Monoclinic LiYI4 from first principles

The starting structure is a calculated one from the Alexandria database (agm003742521).

How was it computed?
The geometry is from HSE06+D3 (VASP, 520 eV cutoff) under symmetry constraints. Single-point runs followed with r2SCAN (GPAW) and mTASK (VASP). Values from r2SCAN+D3(BJ) (VASP) follow a separate relaxation.

Computing times, on virtual CPUs of a shared Intel Xeon server
Method | k-points | One run
HSE06+D3 (VASP) | 3×5×3 | not given
r2SCAN+D3(BJ) (VASP) | 4×6×4 | not given
r2SCAN (GPAW) | 4×6×4 | 2.5 min on 4 CPUs
mTASK (VASP) | 4×6×4 | not given
One run is the wall time to compute the 6-atom cell from scratch, at fixed geometry with those k-points, plus any analysis of its bands, orbitals and charges, which differs between methods. Semilocal runs correct the energies, forces and stresses of HSE06+D3 (VASP) for a coarse k-mesh, and a single run's time leaves them out.

Spin-orbit coupling is left out of the properties listed below, though the crystal holds I. The formation energy's elemental references include the I2 molecule. HSE06+D3 (VASP): In tests on layered crystals, this functional mostly had a layer's own lattice within 1%, but put the layers 2 to 3% too far apart. mTASK is a more strongly nonlocal form of the meta-GGA TASK, made for the gaps of low-dimensional materials.

Where are the atoms?
The crystal is monoclinic (P2/m). Its primitive cell in JSON:
{"lattice_angstrom": [[7.4243, 0.0, -0.0015], [0.0, 4.3255, 0.0], [-2.2845, 0.0, 7.1586]], "species": ["Li", "Y", "I", "I", "I", "I"], "fractional": [[0.0, 0.0, 0.0], [0.5, 0.5, 0.0], [0.2619, 0.0, 0.7504], [0.7381, 0.0, 0.2496], [0.2359, 0.5, 0.2284], [0.7641, 0.5, 0.7716]]}

Li has 6 I at 2.98 to 3.08 Å; Y has 6 I at 2.97 to 3.05 Å.

What does the calculation predict?
Property | HSE06+D3 | r2SCAN+D3(BJ) | r2SCAN | mTASK
Band gap (eV) | 3.20 | 2.49 | 2.62 | 3.92
Formation energy (eV/atom) | n/a | −1.800 | n/a | n/a
Volume per atom (Å³) | 38.31 | 37.06 | n/a | n/a

In HSE06+D3 the gap is direct; the valence edge is mainly I p; the conduction edge is mainly Y d. LDA in the program GPAW disagrees on the volume per atom, giving 34.06 Å³.

What is known of its stability?
At 0 K, rev-vdW-DF2 in the program VASP finds no imaginary vibration at the zone centre.